Computed properties of Mg6AuBi2 (P-62m)

The starting structure is a calculated one from the Alexandria database (agm005816187).

How was it computed?
Our DFT code relaxed the cell in r2SCAN, with our DFT code's soft PAW datasets, plane waves to 500 eV, Gaussian smearing of 0.1 eV. A copy was also relaxed with PBEsol (our DFT code) and the machine-learned potential PET-OMat-S.

Computing times, on virtual CPUs of a shared AMD EPYC server
Method | k-points | One run
r2SCAN (our DFT code) | 5×5×8 | 64 s on 1 CPU
r2SCAN (VASP) | 5×5×8 | not given
PBEsol (our DFT code) | 5×5×8 | 33 s on 1 CPU
SCAN+rVV10 (VASP) | 5×5×8 | not given
r2SCAN+SOC (our DFT code) | 5×5×8 | 69 s on 2 CPUs
HISS (our DFT code) | 5×5×8 | 77 s on 6 CPUs
HSE06 (our DFT code) | 5×5×8 | 78 s on 6 CPUs
PET-OMat-S | n/a | under 1 s on 1 CPU
One run is the wall time to compute the 9-atom cell from scratch, at fixed geometry with those k-points, plus any analysis of its bands, orbitals and charges, which differs between methods.

The density of states is a broadened average over interpolated bands, and can be 20% or more from the value at the Fermi level itself.

Where are the atoms?
{"space_group": "P-62m (No. 189)", "abc_angstrom": [7.635, 7.635, 4.163], "angles": [90, 90, 120], "sites": [["Mg", "3f", 0, 0.3658, 0], ["Mg", "3g", 0, 0.7641, 0.5], ["Au", "1a", 0, 0, 0], ["Bi", "2d", 0.3333, 0.6667, 0.5]]}

What does the calculation predict?
Property | r2SCAN | PBEsol | PET-OMat-S
Formation energy (eV/atom) | −0.358 | −0.338 | −0.299
Volume per atom (Å³) | 23.35 | 23.14 | 24.04
Bulk modulus (GPa) | n/a | 48 | 45
Density of states at E_F (states/eV per atom) | 0.17 | 0.20 | n/a

It has no band gap in r2SCAN. It has none in HISS or HSE06 either.

What is known of its stability?
At 0 K, PBEsol finds no imaginary vibration at the zone centre.